Relaxed structures: ScAl5N6

One point defect at a time was put into ScAl5N6: N vacancy (site 2 of 6); Al vacancy (site 4 of 5). The perfect cell has 48 atoms. Its lattice was held, and the atoms relaxed.

ScAl5N6 (P3m1), relaxed in r2SCAN+rVV10:
{"group": "P3m1", "cell": {"a": 3.161, "c": 15.249}, "sites": [["Al", "1a", 0, 0, 0.5052], ["Al", "1a", 0, 0, 0.8281], ["Al", "1c", "2/3", "1/3", 0.3441], ["Al", "1c", "2/3", "1/3", 0.6667], ["Al", "1c", "2/3", "1/3", 0.9893], ["N", "1a", 0, 0, 0.3063], ["N", "1a", 0, 0, 0.6298], ["N", "1a", 0, 0, 0.9527], ["N", "1c", "2/3", "1/3", 0.1127], ["N", "1c", "2/3", "1/3", 0.4686], ["N", "1c", "2/3", "1/3", 0.7913], ["Sc", "1a", 0, 0, 0.1652]]}

A neutral N vacancy (site 2 of 6) in ScAl5N6 (P3m1), 48-atom cell, spin-polarized, relaxed in HSE06:
{"group": "P3m1", "cell": {"a": 6.325, "c": 15.245}, "sites": [["Al", "1a", 0, 0, 0.3389], ["Al", "1a", 0, 0, 0.6666], ["Al", "1a", 0, 0, 0.9911], ["Al", "1c", "2/3", "1/3", 0.5044], ["Al", "1c", "2/3", "1/3", 0.8283], ["Al", "3d", 0.0023, 0.5012, 0.3437], ["Al", "3d", 0.1661, 0.3321, 0.5043], ["Al", "3d", 0.1668, 0.3335, 0.8283], ["Al", "3d", 0.5, 0, 0.6662], ["Al", "3d", 0.5003, 0.0006, 0.9906], ["N", "1a", 0, 0, 0.4662], ["N", "1a", 0, 0, 0.7919], ["N", "1c", "2/3", "1/3", 0.3073], ["N", "1c", "2/3", "1/3", 0.6297], ["N", "1c", "2/3", "1/3", 0.9536], ["N", "3d", 0.0004, 0.5002, 0.4684], ["N", "3d", 0.1664, 0.3329, 0.6297], ["N", "3d", 0.1671, 0.3343, 0.9538], ["N", "3d", 0.1685, 0.3369, 0.3045], ["N", "3d", 0.5, 0, 0.7916], ["N", "3d", 0.5003, 0.0006, 0.1151], ["Sc", "1c", "2/3", "1/3", 0.1687], ["Sc", "3d", 0.1606, 0.3211, 0.1637]]}

A neutral N vacancy (site 2 of 6) in ScAl5N6 (P3m1), 48-atom cell, spin-polarized, relaxed in PBEsol:
{"group": "P3m1", "cell": {"a": 6.336, "c": 15.247}, "sites": [["Al", "1a", 0, 0, 0.3389], ["Al", "1a", 0, 0, 0.6665], ["Al", "1a", 0, 0, 0.9925], ["Al", "1c", "2/3", "1/3", 0.5038], ["Al", "1c", "2/3", "1/3", 0.8287], ["Al", "3d", 0.0021, 0.5011, 0.3427], ["Al", "3d", 0.1662, 0.3324, 0.5039], ["Al", "3d", 0.1666, 0.3333, 0.8288], ["Al", "3d", 0.5, 0, 0.6662], ["Al", "3d", 0.5003, 0.0006, 0.9911], ["N", "1a", 0, 0, 0.466], ["N", "1a", 0, 0, 0.7922], ["N", "1c", "2/3", "1/3", 0.3068], ["N", "1c", "2/3", "1/3", 0.6296], ["N", "1c", "2/3", "1/3", 0.9542], ["N", "3d", 0, 0.5, 0.792], ["N", "3d", 0.0003, 0.5001, 0.1156], ["N", "3d", 0.0005, 0.5002, 0.4679], ["N", "3d", 0.1665, 0.3329, 0.6296], ["N", "3d", 0.167, 0.334, 0.9547], ["N", "3d", 0.168, 0.336, 0.3037], ["Sc", "1c", "2/3", "1/3", 0.1686], ["Sc", "3d", 0.1608, 0.3217, 0.1635]]}

A neutral N vacancy (site 2 of 6) in ScAl5N6 (P3m1), 48-atom cell, spin-polarized, relaxed in r2SCAN:
{"group": "P3m1", "cell": {"a": 6.327, "c": 15.274}, "sites": [["Al", "1a", 0, 0, 0.339], ["Al", "1a", 0, 0, 0.6666], ["Al", "1a", 0, 0, 0.9913], ["Al", "1c", "2/3", "1/3", 0.5044], ["Al", "1c", "2/3", "1/3", 0.8284], ["Al", "3d", 0.0023, 0.5012, 0.3437], ["Al", "3d", 0.1661, 0.3321, 0.5043], ["Al", "3d", 0.1667, 0.3334, 0.8284], ["Al", "3d", 0.5, 0, 0.6663], ["Al", "3d", 0.5003, 0.0006, 0.9906], ["N", "1a", 0, 0, 0.4662], ["N", "1a", 0, 0, 0.7918], ["N", "1c", "2/3", "1/3", 0.3075], ["N", "1c", "2/3", "1/3", 0.6296], ["N", "1c", "2/3", "1/3", 0.9534], ["N", "3d", 0, 0.5, 0.7916], ["N", "3d", 0.0004, 0.5002, 0.4683], ["N", "3d", 0.1665, 0.3329, 0.6296], ["N", "3d", 0.1671, 0.3343, 0.9538], ["N", "3d", 0.1684, 0.3367, 0.3047], ["N", "3d", 0.5003, 0.0007, 0.1147], ["Sc", "1c", "2/3", "1/3", 0.169], ["Sc", "3d", 0.1601, 0.3202, 0.1637]]}

A neutral N vacancy (site 2 of 6) in ScAl5N6 (P3m1), 48-atom cell, spin-polarized, relaxed in r2SCAN+rVV10:
{"group": "P3m1", "cell": {"a": 6.321, "c": 15.249}, "sites": [["Al", "1a", 0, 0, 0.3388], ["Al", "1a", 0, 0, 0.6666], ["Al", "1a", 0, 0, 0.9915], ["Al", "1c", "2/3", "1/3", 0.5043], ["Al", "1c", "2/3", "1/3", 0.8284], ["Al", "3d", 0, 0.5, 0.6662], ["Al", "3d", 0.0024, 0.5012, 0.3436], ["Al", "3d", 0.1661, 0.3321, 0.5042], ["Al", "3d", 0.1667, 0.3334, 0.8285], ["Al", "3d", 0.5003, 0.0006, 0.9906], ["N", "1a", 0, 0, 0.4661], ["N", "1a", 0, 0, 0.7919], ["N", "1c", "2/3", "1/3", 0.3076], ["N", "1c", "2/3", "1/3", 0.6296], ["N", "1c", "2/3", "1/3", 0.9536], ["N", "3d", 0, 0.5, 0.7916], ["N", "3d", 0.0004, 0.5002, 0.4683], ["N", "3d", 0.1664, 0.3329, 0.6296], ["N", "3d", 0.1671, 0.3342, 0.954], ["N", "3d", 0.1684, 0.3368, 0.3046], ["N", "3d", 0.5004, 0.0007, 0.1148], ["Sc", "1c", "2/3", "1/3", 0.1691], ["Sc", "3d", 0.1599, 0.3199, 0.1636]]}

A neutral Al vacancy (site 4 of 5) in ScAl5N6 (P3m1), 48-atom cell, spin-polarized, relaxed in HSE06:
{"group": "P3m1", "cell": {"a": 6.325, "c": 15.245}, "sites": [["Al", "1a", 0, 0, 0.3435], ["Al", "1a", 0, 0, 0.6651], ["Al", "1a", 0, 0, 0.9917], ["Al", "1c", "2/3", "1/3", 0.5059], ["Al", "3d", 0.0023, 0.5011, 0.6656], ["Al", "3d", 0.0077, 0.5038, 0.9897], ["Al", "3d", 0.1637, 0.3275, 0.8297], ["Al", "3d", 0.1663, 0.3325, 0.5041], ["Al", "3d", 0.5003, 0.0006, 0.3439], ["N", "1a", 0, 0, 0.1145], ["N", "1a", 0, 0, 0.4667], ["N", "1a", 0, 0, 0.7912], ["N", "1c", "2/3", "1/3", 0.3048], ["N", "1c", "2/3", "1/3", 0.6309], ["N", "1c", "2/3", "1/3", 0.9689], ["N", "3d", 0.0008, 0.5004, 0.1131], ["N", "3d", 0.0394, 0.5197, 0.7882], ["N", "3d", 0.1656, 0.3312, 0.954], ["N", "3d", 0.1657, 0.3314, 0.6274], ["N", "3d", 0.1669, 0.3338, 0.3055], ["N", "3d", 0.5004, 0.0008, 0.4677], ["Sc", "1c", "2/3", "1/3", 0.1646], ["Sc", "3d", 0.1667, 0.3335, 0.1657]]}

A neutral Al vacancy (site 4 of 5) in ScAl5N6 (P3m1), 48-atom cell, spin-polarized, relaxed in PBEsol (doubtful):
{"group": "P3m1", "cell": {"a": 6.336, "c": 15.247}, "sites": [["Al", "1a", 0, 0, 0.3426], ["Al", "1a", 0, 0, 0.6651], ["Al", "1a", 0, 0, 0.9923], ["Al", "1c", "2/3", "1/3", 0.5055], ["Al", "3d", 0.0024, 0.5012, 0.6661], ["Al", "3d", 0.0051, 0.5026, 0.989], ["Al", "3d", 0.1635, 0.3269, 0.8306], ["Al", "3d", 0.1663, 0.3326, 0.5037], ["Al", "3d", 0.5004, 0.0009, 0.3431], ["N", "1a", 0, 0, 0.1154], ["N", "1a", 0, 0, 0.4664], ["N", "1a", 0, 0, 0.7913], ["N", "1c", "2/3", "1/3", 0.304], ["N", "1c", "2/3", "1/3", 0.6313], ["N", "1c", "2/3", "1/3", 0.968], ["N", "3d", 0.001, 0.5005, 0.1132], ["N", "3d", 0.0402, 0.5201, 0.7889], ["N", "3d", 0.1653, 0.3307, 0.9548], ["N", "3d", 0.1658, 0.3316, 0.6276], ["N", "3d", 0.167, 0.3339, 0.305], ["N", "3d", 0.5005, 0.001, 0.4674], ["Sc", "1c", "2/3", "1/3", 0.164], ["Sc", "3d", 0.1668, 0.3337, 0.1658]]}

A neutral Al vacancy (site 4 of 5) in ScAl5N6 (P3m1), 48-atom cell, spin-polarized, relaxed in r2SCAN:
{"group": "P3m1", "cell": {"a": 6.327, "c": 15.274}, "sites": [["Al", "1a", 0, 0, 0.3436], ["Al", "1a", 0, 0, 0.6653], ["Al", "1a", 0, 0, 0.9915], ["Al", "1c", "2/3", "1/3", 0.5058], ["Al", "3d", 0.0019, 0.5009, 0.6658], ["Al", "3d", 0.0068, 0.5034, 0.9893], ["Al", "3d", 0.1636, 0.3273, 0.8299], ["Al", "3d", 0.1663, 0.3326, 0.5043], ["Al", "3d", 0.5003, 0.0007, 0.344], ["N", "1a", 0, 0, 0.1142], ["N", "1a", 0, 0, 0.4668], ["N", "1a", 0, 0, 0.791], ["N", "1c", "2/3", "1/3", 0.305], ["N", "1c", "2/3", "1/3", 0.6308], ["N", "1c", "2/3", "1/3", 0.9687], ["N", "3d", 0.001, 0.5005, 0.1126], ["N", "3d", 0.0388, 0.5194, 0.7881], ["N", "3d", 0.1656, 0.3312, 0.9539], ["N", "3d", 0.1658, 0.3316, 0.6275], ["N", "3d", 0.1669, 0.3338, 0.3058], ["N", "3d", 0.5004, 0.0008, 0.4677], ["Sc", "1c", "2/3", "1/3", 0.1645], ["Sc", "3d", 0.1667, 0.3334, 0.166]]}

A neutral Al vacancy (site 4 of 5) in ScAl5N6 (P3m1), 48-atom cell, spin-polarized, relaxed in r2SCAN+rVV10:
{"group": "P3m1", "cell": {"a": 6.321, "c": 15.249}, "sites": [["Al", "1a", 0, 0, 0.3435], ["Al", "1a", 0, 0, 0.6652], ["Al", "1a", 0, 0, 0.9916], ["Al", "1c", "2/3", "1/3", 0.5057], ["Al", "3d", 0.0017, 0.5008, 0.6659], ["Al", "3d", 0.0066, 0.5033, 0.9891], ["Al", "3d", 0.1635, 0.327, 0.83], ["Al", "3d", 0.1663, 0.3326, 0.5042], ["Al", "3d", 0.5003, 0.0007, 0.3439], ["N", "1a", 0, 0, 0.1143], ["N", "1a", 0, 0, 0.4668], ["N", "1a", 0, 0, 0.791], ["N", "1c", "2/3", "1/3", 0.3049], ["N", "1c", "2/3", "1/3", 0.6309], ["N", "1c", "2/3", "1/3", 0.9684], ["N", "3d", 0.001, 0.5005, 0.1125], ["N", "3d", 0.038, 0.519, 0.7884], ["N", "3d", 0.1655, 0.331, 0.954], ["N", "3d", 0.1658, 0.3317, 0.6276], ["N", "3d", 0.1669, 0.3338, 0.3058], ["N", "3d", 0.5004, 0.0008, 0.4677], ["Sc", "1c", "2/3", "1/3", 0.1645], ["Sc", "3d", 0.1668, 0.3335, 0.166]]}
